Relaxed structures: NaInTiF6

One point defect at a time was put into NaInTiF6: F vacancy; F interstitial; O interstitial. The perfect cell has 27 atoms. Its lattice was held, and the atoms relaxed.

NaInTiF6 (P312), relaxed in PBEsol:
{"group": "P312", "cell": {"a": 5.697, "c": 5.485}, "sites": [["F", "6l", 0.3875, 0.071, 0.8053], ["In", "1d", "1/3", "2/3", 0.5], ["Na", "1a", 0, 0, 0], ["Ti", "1e", "2/3", "1/3", 0]]}

A neutral F vacancy in NaInTiF6 (P312), 27-atom cell, spin-polarized, relaxed in r2SCAN:
26
Lattice="5.674 0 5.5307 -2.837 4.9138 5.5307 -2.837 -4.9138 5.5307" pbc="T T T"
F -0.375 -1.853 4.083
F -1.284 1.503 4.508
Na -0.22 -0.134 5.62
Ti 2.957 1.748 5.938
F -1.614 -3.091 6.108
F 0.84 -1.965 6.316
F -2.055 3.177 6.522
F 1.317 1.103 6.638
F -2.025 0.541 6.77
F 3.933 0.335 6.931
In -0.158 3.038 8.14
In 2.941 -1.457 8.213
In -2.627 -1.652 8.527
F -3.702 0.326 9.722
F -1.211 1.314 9.799
F 2.189 3.028 9.917
F 1.004 -3.788 9.989
F 1.957 0.349 10.166
F -0.839 -1.837 10.43
Ti -2.802 1.621 10.784
Ti 2.823 1.724 11.08
Na -0.003 0.067 11.314
F -2.196 0.342 11.992
F 1.259 1.817 12.154
F 0.757 -1.747 12.513
Na -0.026 0.057 16.426

A neutral F vacancy in NaInTiF6 (P312), 27-atom cell, spin-polarized, relaxed in PBEsol:
26
Lattice="5.6972 0 5.4852 -2.8486 4.9339 5.4852 -2.8486 -4.9339 5.4852" pbc="T T T"
F -0.544 -1.877 4.156
F -1.288 1.558 4.487
Na -0.243 -0.13 5.547
F -1.609 -3.192 6.272
F 0.801 -1.945 6.355
F 1.385 1.133 6.37
F -2.099 3.125 6.565
F -2.058 0.463 6.701
F 3.929 0.429 6.827
In 2.935 -1.515 8.138
In -0.173 3.022 8.088
In -2.708 -1.608 8.419
F -3.739 0.346 9.711
F -1.256 1.442 9.733
F 1.178 -3.711 9.868
F 2.155 3.035 9.881
F 1.984 0.338 10.014
F -0.697 -1.861 10.182
Ti -2.849 1.634 10.792
Ti 2.82 1.698 11
Na -0.01 0.095 11.116
Ti 0.173 -3.151 11.279
F -2.142 0.323 11.922
F 1.248 1.738 12.077
F 0.782 -1.751 12.318
Na 0.018 0.009 16.372

A neutral F interstitial in NaInTiF6 (P312), 27-atom cell, spin-polarized, relaxed in r2SCAN:
28
Lattice="5.674 0 5.5307 -2.837 4.9138 5.5307 -2.837 -4.9138 5.5307" pbc="T T T"
Na 0.065 -0.027 0.174
F -0.739 -2.144 4.352
F 2.319 0.437 4.505
F -1.22 1.692 4.512
Na 0.036 -0.134 5.228
Ti -2.756 1.534 5.622
Ti 2.62 1.718 5.838
F 0.841 -1.947 6.33
F -1.84 0.197 6.476
F -1.298 -3.514 6.649
F 3.828 0.641 6.698
F 1.132 1.14 6.732
F -2.219 2.923 6.703
In 2.738 -2.136 8.36
In -2.918 -1.655 8.42
In 1 3.928 8.431
F -1.277 1.308 9.846
F 2.145 0.434 9.875
F -3.582 0.065 10.099
F 2.015 2.999 10.164
F -1.259 -1.964 10.356
F 1.224 -2.244 10.64
Na 0.164 -0.148 10.791
Ti -2.728 1.517 10.96
F -1.738 0.34 12.151
F 1.391 1.214 12.185
F -0.159 -1.808 12.776
F -0.624 0.546 14.651

A neutral F interstitial in NaInTiF6 (P312), 27-atom cell, spin-polarized, relaxed in PBEsol:
28
Lattice="5.6972 0 5.4852 -2.8486 4.9339 5.4852 -2.8486 -4.9339 5.4852" pbc="T T T"
Na 0.067 -0.057 0.163
F -0.714 -2.076 4.344
F 2.3 0.409 4.496
F -1.215 1.629 4.506
Na 0.054 -0.128 5.312
Ti -2.763 1.505 5.589
Ti 2.653 1.738 5.747
F 0.806 -1.988 6.407
F -1.884 0.18 6.51
F -1.359 -3.498 6.578
F 3.844 0.666 6.639
F 1.165 1.258 6.715
F -2.222 2.906 6.651
In 2.765 -2.171 8.301
In -2.969 -1.711 8.299
In 1.035 3.889 8.323
F 2.18 0.383 9.805
F -1.273 1.421 9.808
F -3.6 0.153 9.946
F 2.064 2.959 10.054
F -1.218 -1.986 10.184
F 1.254 -2.265 10.509
Na 0.143 -0.126 10.664
Ti -2.765 1.555 10.877
F -1.827 0.288 12.011
F 1.38 1.234 12.076
F -0.095 -1.762 12.611
F -0.654 0.53 14.513

A neutral O interstitial in NaInTiF6 (P312), 27-atom cell, relaxed in r2SCAN:
28
Lattice="5.674 0 5.5307 -2.837 4.9138 5.5307 -2.837 -4.9138 5.5307" pbc="T T T"
O 0.59 -1.638 3.659
F 2.004 0.657 4.059
F -1.613 1.322 4.264
Ti -0.047 -2.725 4.862
F -1.833 -2.038 4.863
Na 0.039 0.364 5.381
F 4.01 0.272 6.108
F -1.845 3.154 6.299
F 0.107 -1.622 6.423
F 1.66 1.367 6.469
F -1.292 -4.022 6.66
F -1.865 0.579 6.679
In -2.113 -1.631 7.832
In -0.955 4.219 7.924
In 2.645 -1.26 8.339
F 1.556 -3.253 9.548
F -3.525 0.695 9.5
F 2.021 2.968 10.042
F -0.493 -1.68 10.162
F 1.75 0.241 10.376
Ti 0.264 -3.196 10.926
F -1.386 1.306 10.95
Ti 2.717 1.64 11.059
Na -0.093 -0.121 11.886
F 1.115 -2.057 12.084
F 1.432 1.753 12.391
F -1.863 -0.863 13.094
Na 0.203 0.057 15.933

A neutral O interstitial in NaInTiF6 (P312), 27-atom cell, relaxed in PBEsol:
28
Lattice="5.6972 0 5.4852 -2.8486 4.9339 5.4852 -2.8486 -4.9339 5.4852" pbc="T T T"
O 0.584 -1.649 3.616
F 2.001 0.638 4.056
F -1.608 1.305 4.206
Ti -0.042 -2.731 4.824
F -1.832 -2.079 4.825
Na 0.034 0.383 5.382
F 4.014 0.267 6.075
F -1.818 3.155 6.224
F 0.108 -1.629 6.386
F 1.69 1.347 6.469
F -1.904 0.59 6.626
F -1.343 -4.03 6.653
In -2.122 -1.675 7.758
In -0.958 4.225 7.863
In 2.7 -1.243 8.225
F -3.507 0.687 9.444
F 1.534 -3.258 9.469
F 2.087 2.998 9.921
F -0.552 -1.724 10.087
F 1.75 0.277 10.243
Ti 0.256 -3.217 10.846
F -1.388 1.344 10.882
Ti 2.739 1.653 10.942
Na -0.101 -0.124 11.762
F 1.114 -2.064 11.985
F 1.441 1.804 12.258
F -1.878 -0.872 12.986
Na 0.204 0.087 15.804
